Relaxed structures: Fe3Co2Ni

In Fe3Co2Ni, a fraction x of the Ni atoms was replaced by Pd. Every composition used one cell of 12 atoms with 2 of these sites, and the atoms and the lattice relaxed.

Fe3Co2Ni (P2/m), spin-polarized, relaxed in PBEsol:
{"group": "P2/m", "cell": {"a": 3.787, "b": 3.049, "c": 5.998, "beta": 108.35}, "sites": [["Co", "2n", 0.3358, 0.5, 0.6716], ["Fe", "1d", 0.5, 0, 0], ["Fe", "2m", 0.1675, 0, 0.335], ["Ni", "1b", 0, 0.5, 0]]}

Fe3Co2Ni (P2/m), spin-polarized, relaxed in r2SCAN (doubtful: it relaxed to a cell whose proportions differ from the given one's by over 8%):
{"group": "P2/m", "cell": {"a": 3.964, "b": 2.904, "c": 6.276, "beta": 108.38}, "sites": [["Co", "2n", 0.3351, 0.5, 0.6702], ["Fe", "1d", 0.5, 0, 0], ["Fe", "2m", 0.1683, 0, 0.3364], ["Ni", "1b", 0, 0.5, 0]]}

Fe6Co4NiPd (C2/m), spin-polarized, relaxed in r2SCAN (doubtful: it relaxed to a cell whose proportions differ from the given one's by over 8%):
{"group": "C2/m", "cell": {"a": 8.049, "b": 5.889, "c": 6.349, "beta": 108.44}, "sites": [["Co", "4i", 0.1672, 0, 0.6693], ["Co", "4i", 0.1679, 0.5, 0.6719], ["Fe", "4e", 0.25, 0.25, 0], ["Fe", "8j", 0.0862, 0.2561, 0.3442], ["Ni", "2b", 0, 0.5, 0], ["Pd", "2a", 0, 0, 0]]}

Fe3Co2Pd (P2/m), spin-polarized, relaxed in PBEsol (doubtful):
{"group": "P2/m", "cell": {"a": 3.861, "b": 3.195, "c": 6.048, "beta": 108.6}, "sites": [["Co", "2n", 0.3352, 0.5, 0.6702], ["Fe", "1d", 0.5, 0, 0], ["Fe", "2m", 0.175, 0, 0.3501], ["Pd", "1b", 0, 0.5, 0]]}

Fe3Co2Pd (started in P2/m), spin-polarized, relaxed in r2SCAN (doubtful: it relaxed to a cell whose proportions differ from the given one's by over 8%):
{"group": "Cmmm", "cell": {"a": 4.077, "b": 12.16, "c": 2.985}, "sites": [["Co", "4j", 0, 0.3355, 0.5], ["Fe", "2b", 0, 0.5, 0], ["Fe", "4i", 0, 0.1759, 0], ["Pd", "2d", 0, 0, 0.5]]}
